Relaxed structures: InAlN2

One point defect at a time was put into InAlN2: In vacancy; In interstitial; H interstitial. The perfect cell has 32 atoms. Its lattice was held, and the atoms relaxed.

A neutral In vacancy in InAlN2 (Pmn21), 32-atom cell, spin-polarized, relaxed in PBE (Quantum ESPRESSO):
31
Lattice="0 5.891 5.3377 0 -5.891 5.3377 6.6433 0 5.3377" pbc="T T T"
Al 1.686 -0.482 2.668
N 3.322 0.31 3.405
N 0 0.09 3.456
Al 3.329 0.469 5.346
In 1.621 3.489 5.301
Al 0 -5.45 5.381
In 1.675 -2.349 5.413
Al 0 0.472 5.352
N 0 -3.6 5.675
N 0 2.267 5.907
N 3.307 2.283 5.85
N 1.666 -0.275 6.078
N 4.979 -0.318 6.074
In 3.253 -3.537 8.003
Al 4.957 -0.482 8.006
Al 1.646 -0.416 8.007
In 3.39 2.354 8.003
In 0 2.402 8.076
N 1.701 -2.207 8.52
N 4.943 3.684 8.52
N 4.934 -2.289 8.556
N 1.709 3.602 8.556
N 3.321 0.31 8.743
N 0 0.318 8.759
In 5.023 3.489 10.639
Al 3.314 0.469 10.683
In 4.968 -2.349 10.751
N 3.336 2.283 11.188
N 1.664 -0.318 11.412
N 4.977 -0.275 11.415
Al 4.997 -0.416 13.345

A neutral In interstitial in InAlN2 (Pmn21), 32-atom cell, relaxed in PBE (Quantum ESPRESSO):
33
Lattice="0 5.891 5.3377 0 -5.891 5.3377 6.6433 0 5.3377" pbc="T T T"
N 0.009 0.377 2.172
Al 1.805 -0.475 2.29
In 0.009 -3.315 3.087
N 3.162 0.33 3.42
In 0.009 0.181 4.264
Al 3.236 0.46 5.338
In 1.789 -2.241 5.353
In 1.607 3.308 5.373
Al 0.009 -5.456 5.459
N 0.009 -3.505 5.461
N 4.866 -0.43 5.734
N 3.372 2.24 5.868
N 0.009 2.256 6.262
N 1.818 -0.328 6.411
Al 0.009 0.424 6.686
Al 4.856 -0.475 7.628
In 0.009 -3.319 7.673
In 3.361 -3.539 8.015
In 3.3 2.352 8.015
Al 1.839 -0.554 8.318
N 4.9 -2.126 8.511
N 1.761 3.765 8.511
N 1.666 -2.39 8.589
N 0.009 0.258 8.641
N 4.995 3.501 8.589
N 3.499 0.33 8.758
In 4.872 -2.241 10.691
Al 3.425 0.46 10.676
In 5.054 3.308 10.71
N 1.795 -0.43 11.071
N 3.289 2.24 11.206
N 4.843 -0.328 11.749
Al 4.822 -0.554 13.656

A neutral H interstitial in InAlN2 (Pmn21), 32-atom cell, relaxed in PBE (Quantum ESPRESSO):
33
Lattice="0 5.891 5.3377 0 -5.891 5.3377 6.6433 0 5.3377" pbc="T T T"
In 0.022 2.164 2.627
Al 1.645 -0.51 2.733
N 3.261 0.308 3.477
In 1.626 -2.356 5.39
Al 3.284 0.47 5.417
In 1.62 3.505 5.41
N 3.249 -3.632 5.916
N 3.305 2.287 5.924
N 1.628 -0.294 6.142
N 4.942 -0.287 6.15
In 3.251 -3.515 8.087
Al 1.612 -0.49 8.065
Al 4.939 -0.499 8.081
In 3.36 2.307 8.077
In 0.016 2.366 8.083
N 4.953 -2.316 8.544
N 1.535 -2.312 8.57
N 1.728 3.575 8.565
N 5.07 3.73 8.668
N 3.281 0.242 8.819
N 6.613 0.194 8.833
H 6.072 3.987 8.856
Al 6.596 -5.444 10.717
In 4.943 -2.353 10.712
Al 3.261 0.451 10.747
Al 6.605 0.455 10.761
In 4.915 3.501 10.881
N 6.598 -3.617 11.179
N 6.604 2.265 11.251
N 1.604 -0.303 11.478
N 4.926 -0.287 11.472
Al 4.899 -0.352 13.386
N 6.599 0.288 14.126
